Relaxed structures: Y2Pt

Biaxial strain was applied to Y2Pt in the (100) plane. Positive strain is tensile. The atoms and the rest of the lattice relaxed, so that the only stress is the imposed one.

Y2Pt (Pnma), relaxed in r2SCAN (VASP):
{"group": "Pnma", "cell": {"a": 7.155, "b": 4.79, "c": 8.82}, "sites": [["Pt", "4c", 0.2414, 0.25, 0.0922], ["Y", "4c", 0.0078, 0.25, 0.8345], ["Y", "4c", 0.1426, 0.25, 0.4176]]}

Y2Pt (Pnma), relaxed in PBEsol (Quantum ESPRESSO):
{"group": "Pnma", "cell": {"a": 7.058, "b": 4.721, "c": 8.712}, "sites": [["Pt", "4c", 0.2413, 0.25, 0.0932], ["Y", "4c", 0.0092, 0.25, 0.8315], ["Y", "4c", 0.145, 0.25, 0.4188]]}

Y2Pt (Pnma), -2% biaxial strain in the (100) plane, relaxed in r2SCAN (VASP):
{"group": "Pnma", "cell": {"a": 7.314, "b": 4.695, "c": 8.644}, "sites": [["Pt", "4c", 0.2439, 0.25, 0.0945], ["Y", "4c", 0.0107, 0.25, 0.8343], ["Y", "4c", 0.1429, 0.25, 0.4196]]}

Y2Pt (Pnma), -2% biaxial strain in the (100) plane, relaxed in PBEsol (Quantum ESPRESSO):
{"group": "Pnma", "cell": {"a": 7.226, "b": 4.626, "c": 8.538}, "sites": [["Pt", "4c", 0.2438, 0.25, 0.0954], ["Y", "4c", 0.0117, 0.25, 0.832], ["Y", "4c", 0.1443, 0.25, 0.4205]]}

Y2Pt (Pnma), -1% biaxial strain in the (100) plane, relaxed in r2SCAN (VASP):
{"group": "Pnma", "cell": {"a": 7.231, "b": 4.743, "c": 8.733}, "sites": [["Pt", "4c", 0.2427, 0.25, 0.0933], ["Y", "4c", 0.0091, 0.25, 0.8344], ["Y", "4c", 0.1427, 0.25, 0.4186]]}

Y2Pt (Pnma), -1% biaxial strain in the (100) plane, relaxed in PBEsol (Quantum ESPRESSO):
{"group": "Pnma", "cell": {"a": 7.14, "b": 4.674, "c": 8.625}, "sites": [["Pt", "4c", 0.2427, 0.25, 0.0942], ["Y", "4c", 0.0103, 0.25, 0.8317], ["Y", "4c", 0.1446, 0.25, 0.4196]]}

Y2Pt (Pnma), +1% biaxial strain in the (100) plane, relaxed in r2SCAN (VASP):
{"group": "Pnma", "cell": {"a": 7.082, "b": 4.839, "c": 8.909}, "sites": [["Pt", "4c", 0.2398, 0.25, 0.0913], ["Y", "4c", 0.0067, 0.25, 0.8347], ["Y", "4c", 0.1424, 0.25, 0.4165]]}

Y2Pt (Pnma), +1% biaxial strain in the (100) plane, relaxed in PBEsol (Quantum ESPRESSO):
{"group": "Pnma", "cell": {"a": 6.98, "b": 4.768, "c": 8.799}, "sites": [["Pt", "4c", 0.2398, 0.25, 0.0924], ["Y", "4c", 0.0082, 0.25, 0.8314], ["Y", "4c", 0.1454, 0.25, 0.418]]}

Y2Pt (Pnma), +2% biaxial strain in the (100) plane, relaxed in r2SCAN (VASP):
{"group": "Pnma", "cell": {"a": 7.013, "b": 4.886, "c": 8.997}, "sites": [["Pt", "4c", 0.2381, 0.25, 0.0905], ["Y", "4c", 0.0057, 0.25, 0.835], ["Y", "4c", 0.1423, 0.25, 0.4154]]}

Y2Pt (Pnma), +2% biaxial strain in the (100) plane, relaxed in PBEsol (Quantum ESPRESSO):
{"group": "Pnma", "cell": {"a": 6.904, "b": 4.815, "c": 8.886}, "sites": [["Pt", "4c", 0.238, 0.25, 0.0918], ["Y", "4c", 0.0075, 0.25, 0.8314], ["Y", "4c", 0.1458, 0.25, 0.4171]]}

Y2Pt (Pnma), +2% biaxial strain in the (100) plane, other dimensions held, relaxed in r2SCAN (VASP):
{"group": "Pnma", "cell": {"a": 7.154, "b": 4.886, "c": 8.997}, "sites": [["Pt", "4c", 0.2395, 0.25, 0.0898], ["Y", "4c", 0.0053, 0.25, 0.8379], ["Y", "4c", 0.1401, 0.25, 0.4152]]}

Y2Pt (Pnma), +2% biaxial strain in the (100) plane, other dimensions held, relaxed in PBEsol (Quantum ESPRESSO):
{"group": "Pnma", "cell": {"a": 7.058, "b": 4.815, "c": 8.886}, "sites": [["Pt", "4c", 0.2397, 0.25, 0.091], ["Y", "4c", 0.0069, 0.25, 0.8348], ["Y", "4c", 0.1428, 0.25, 0.4167]]}
